Computed properties of ZnHgBi2As2 (Pm)

ZnHgBi2As2 was derived from HgBiAs (P3m1) by replacing 50% of the Hg by Cd in an ordered pattern, then replacing Cd by Zn.

Method
Structure relaxed by PBEsol in our DFT code. Relaxed separately: the hybrid HSE06 (our DFT code), the machine-learned potential PET-OMat-S and optPBE-vdW (VASP).

Computing times, on virtual CPUs of a shared AMD EPYC server
Method | k-points | One run
PBEsol (our DFT code) | 7×10×6 | 98 s on 1 CPU
optPBE-vdW (VASP) | 7×10×6 | not given
HSE06 (our DFT code) | 6×8×5 | 70 s on 6 CPUs
PET-OMat-S | n/a | under 1 s on 1 CPU
One run is the wall time to compute the 6-atom cell from scratch, at fixed geometry with those k-points, plus any analysis of its bands, orbitals and charges, which differs between methods.

PBEsol: This metal's shear constants change too much with the k-mesh or smearing to give. HSE06 tends to make a metal's bands too wide and its moments too large, so a GGA is often nearer to measurement. optPBE-vdW is a nonlocal van der Waals functional whose exchange was fitted to molecular dimers. The density of states is a broadened average over interpolated bands, and can be 20% or more from the value at the Fermi level itself.

Structure
The crystal is monoclinic (Pm). Its primitive cell in POSCAR format:
ZnHgBi2As2
1.0
0 -0.0244 5.0984
-4.0091 0 0
0 -7.0417 0.0378
As Zn Hg Bi
2 1 1 2
Direct
0.7383 0.5 0.8417
0.6956 0 0.318
0.9626 0 0.0049
0.9983 0.5 0.4955
0.3736 0 0.6888
0.3587 0.5 0.1512

Stability
At 0 K, PET-OMat-S finds it unstable against strain. In PBEsol it is unstable against its elements.

Properties
Formation energy (eV/atom): PBEsol gives 0.079, HSE06 gives 0.099, PET-OMat-S gives 0.100, optPBE-vdW gives 0.092
Volume per atom (Å³): PBEsol gives 23.99, HSE06 gives 25.30, PET-OMat-S gives 26.66, optPBE-vdW gives 27.36
Density of states at E_F (states/eV per atom): PBEsol gives 0.40, HSE06 gives 0.31, optPBE-vdW gives 0.34
Highest phonon at Γ (cm⁻¹): PBEsol gives 160, PET-OMat-S gives 151

It has no band gap in PBEsol, and the states at the Fermi level are mainly Bi p and As p. It has none in HSE06 either. r2SCAN in our DFT code has no result, as its relaxation didn't settle in 14 steps.